Relaxed structures: GaBAsSb

Hydrostatic pressure was applied to GaBAsSb. The atoms and the lattice relaxed at each pressure.

GaBAsSb (R3m), unstable to distortion according to a learned potential, relaxed in LDA (VASP):
{"group": "R3m", "cell": {"a": 3.269, "c": 24.773}, "sites": [["As", "3a", 0, 0, 0.1355], ["B", "3a", 0, 0, 0.4951], ["Ga", "3a", 0, 0, 0.0302], ["Sb", "3a", 0, 0, 0.5892]]}

GaBAsSb (R3m), at 2.5 GPa, relaxed in LDA (VASP):
{"group": "R3m", "cell": {"a": 3.242, "c": 24.33}, "sites": [["As", "3a", 0, 0, 0.8649], ["B", "3a", 0, 0, 0.5048], ["Ga", "3a", 0, 0, 0.9707], ["Sb", "3a", 0, 0, 0.4096]]}

GaBAsSb (R3m), at 5 GPa, relaxed in LDA (VASP):
{"group": "R3m", "cell": {"a": 3.218, "c": 23.986}, "sites": [["As", "3a", 0, 0, 0.1347], ["B", "3a", 0, 0, 0.4953], ["Ga", "3a", 0, 0, 0.0287], ["Sb", "3a", 0, 0, 0.5913]]}

GaBAsSb (R3m), at 7.5 GPa, relaxed in LDA (VASP):
{"group": "R3m", "cell": {"a": 3.195, "c": 23.719}, "sites": [["As", "3a", 0, 0, 0.1344], ["B", "3a", 0, 0, 0.4954], ["Ga", "3a", 0, 0, 0.0283], ["Sb", "3a", 0, 0, 0.5919]]}
